Relaxed structures: Rb3PtH5

One point defect at a time was put into Rb3PtH5: H vacancy (6-fold site); Rb vacancy (8-fold site); Rb interstitial. The perfect cell has 36 atoms. Its lattice was held, and the atoms relaxed.

Rb3PtH5 (P4/mbm), relaxed in r2SCAN:
{"group": "P4/mbm", "cell": {"a": 7.729, "c": 5.958}, "sites": [["H", "2b", 0, 0, 0.5], ["H", "8k", 0.1078, 0.3922, 0.1933], ["Pt", "2d", 0, 0.5, 0], ["Rb", "2a", 0, 0, 0], ["Rb", "4h", 0.184, 0.684, 0.5]]}

Rb3PtH5 (P4/mbm), relaxed in PBEsol:
{"group": "P4/mbm", "cell": {"a": 7.661, "c": 5.885}, "sites": [["H", "2b", 0, 0, 0.5], ["H", "8k", 0.1091, 0.3909, 0.1958], ["Pt", "2d", 0, 0.5, 0], ["Rb", "2a", 0, 0, 0], ["Rb", "4h", 0.1839, 0.6839, 0.5]]}

A neutral H vacancy (6-fold site) in Rb3PtH5 (P4/mbm), 36-atom cell, spin-polarized, relaxed in r2SCAN:
{"group": "I4/m", "cell": {"a": 10.931, "c": 11.915}, "sites": [["H", "2b", 0, 0, 0.5], ["H", "4c", 0, 0.5, 0], ["H", "16i", 0.1418, 0.7529, 0.3463], ["H", "16i", 0.1424, 0.744, 0.1532], ["Pt", "8f", 0.25, 0.25, 0.25], ["Rb", "4d", 0, 0.5, 0.25], ["Rb", "4e", 0, 0, 0.259], ["Rb", "8h", 0.0649, 0.2505, 0.5], ["Rb", "8h", 0.0691, 0.2543, 0]]}

A neutral H vacancy (6-fold site) in Rb3PtH5 (P4/mbm), 36-atom cell, spin-polarized, relaxed in PBEsol:
{"group": "I4/m", "cell": {"a": 10.834, "c": 11.771}, "sites": [["H", "2b", 0, 0, 0.5], ["H", "4c", 0, 0.5, 0], ["H", "16i", 0.1403, 0.7523, 0.3473], ["H", "16i", 0.1413, 0.7438, 0.1517], ["Pt", "8f", 0.25, 0.25, 0.25], ["Rb", "4d", 0, 0.5, 0.25], ["Rb", "4e", 0, 0, 0.26], ["Rb", "8h", 0.0653, 0.2504, 0.5], ["Rb", "8h", 0.0694, 0.2553, 0]]}

A neutral Rb vacancy (8-fold site) in Rb3PtH5 (P4/mbm), 36-atom cell, spin-polarized, relaxed in r2SCAN:
{"group": "Imm2", "cell": {"a": 10.931, "b": 11.915, "c": 10.931}, "sites": [["H", "4c", 0.2425, 0, 0.7456], ["H", "4c", 0.2494, 0.5, 0.7502], ["H", "4d", 0, 0.1458, 0.1035], ["H", "4d", 0, 0.1469, 0.8886], ["H", "4d", 0, 0.339, 0.1054], ["H", "4d", 0, 0.341, 0.8897], ["H", "8e", 0.1072, 0.337, 0.5092], ["H", "8e", 0.109, 0.1446, 0.4962], ["Pt", "4d", 0, 0.2406, 0.5031], ["Pt", "4d", 0, 0.2435, 0.9968], ["Rb", "2a", 0, 0, 0.3123], ["Rb", "2a", 0, 0, 0.6852], ["Rb", "2b", 0, 0.5, 0.6743], ["Rb", "4c", 0.1765, 0.5, 0.0037], ["Rb", "4c", 0.1955, 0, 0.9961], ["Rb", "8e", 0.2315, 0.2548, 0.2562]]}

A neutral Rb vacancy (8-fold site) in Rb3PtH5 (P4/mbm), 36-atom cell, spin-polarized, relaxed in PBEsol:
{"group": "Imm2", "cell": {"a": 10.834, "b": 11.771, "c": 10.834}, "sites": [["H", "4c", 0.2409, 0, 0.7455], ["H", "4c", 0.2498, 0.5, 0.7498], ["H", "4d", 0, 0.1445, 0.1051], ["H", "4d", 0, 0.1463, 0.8879], ["H", "4d", 0, 0.3407, 0.1075], ["H", "4d", 0, 0.3427, 0.8892], ["H", "8e", 0.1083, 0.3383, 0.5092], ["H", "8e", 0.1103, 0.1432, 0.495], ["Pt", "4d", 0, 0.2403, 0.5026], ["Pt", "4d", 0, 0.2439, 0.9975], ["Rb", "2a", 0, 0, 0.3123], ["Rb", "2a", 0, 0, 0.6844], ["Rb", "2b", 0, 0.5, 0.6744], ["Rb", "4c", 0.1772, 0.5, 0.0041], ["Rb", "4c", 0.1949, 0, 0.9956], ["Rb", "8e", 0.2298, 0.2557, 0.2565]]}

A neutral Rb interstitial in Rb3PtH5 (P4/mbm), 36-atom cell, spin-polarized, relaxed in r2SCAN:
37
Lattice="7.7295 0 5.9577 0 7.7295 5.9577 -7.7295 0 5.9577" pbc="T T T"
Rb 2.354 1.491 3.143
H -0.036 0.052 3.514
H -3.624 1.044 4.796
H 4.684 1.108 4.81
H 0.736 3.227 4.813
H -1.033 4.792 4.808
Pt -4.199 0.016 5.958
Pt 4.128 0.089 5.958
Rb -1.169 1.102 5.958
Pt -0.146 4.025 5.958
H -3.624 1.044 7.119
H 4.684 1.108 7.106
H 0.736 3.227 7.103
H -1.033 4.792 7.107
H -0.036 0.052 8.401
Rb 2.354 1.491 8.773
Rb 6.261 2.529 8.769
Rb 1.398 5.305 8.768
H 3.829 3.917 8.878
H -3.9 3.917 8.995
Rb -1.469 2.529 9.104
Rb -6.331 5.305 9.105
Rb -2.425 6.344 9.099
H 0.962 3.042 10.766
H -0.807 4.606 10.77
H -4.754 6.725 10.767
H 3.552 6.791 10.753
Rb -0.036 0.053 11.915
Pt 0.075 3.808 11.915
Rb -3.899 3.917 11.915
Rb 3.828 3.916 11.915
Rb 1.098 6.731 11.915
H 0.962 3.042 13.065
H -0.807 4.606 13.06
H -4.754 6.725 13.063
H 3.552 6.791 13.077
Rb -2.425 6.344 14.731

A neutral Rb interstitial in Rb3PtH5 (P4/mbm), 36-atom cell, spin-polarized, relaxed in PBEsol:
37
Lattice="7.6608 0 5.8855 0 7.6608 5.8855 -7.6608 0 5.8855" pbc="T T T"
Rb 2.322 1.48 3.111
H -0.035 0.052 3.488
H -3.619 1.061 4.728
H 4.614 1.137 4.738
H 0.743 3.187 4.741
H -1.064 4.721 4.736
Pt -4.165 0.01 5.885
Pt 4.095 0.093 5.885
Rb -1.178 1.082 5.885
Pt -0.157 3.97 5.885
H -3.619 1.061 7.043
H 4.614 1.137 7.033
H 0.743 3.187 7.03
H -1.064 4.721 7.035
H -0.035 0.052 8.283
Rb 6.206 2.504 8.649
Rb 1.385 5.26 8.65
Rb 2.322 1.48 8.66
H 3.795 3.882 8.763
H -3.865 3.882 8.894
Rb -1.455 2.504 9.007
Rb -6.276 5.26 9.007
Rb -2.392 6.284 8.996
H 0.994 3.043 10.622
H -0.813 4.578 10.627
H -4.682 6.625 10.623
H 3.546 6.704 10.613
Rb -0.035 0.052 11.771
Pt 0.087 3.794 11.771
Rb -3.865 3.882 11.771
Rb 3.795 3.883 11.771
Rb 1.106 6.683 11.771
H 0.994 3.043 12.92
H -0.813 4.578 12.915
H -4.682 6.625 12.919
H 3.546 6.704 12.929
Rb -2.392 6.284 14.546
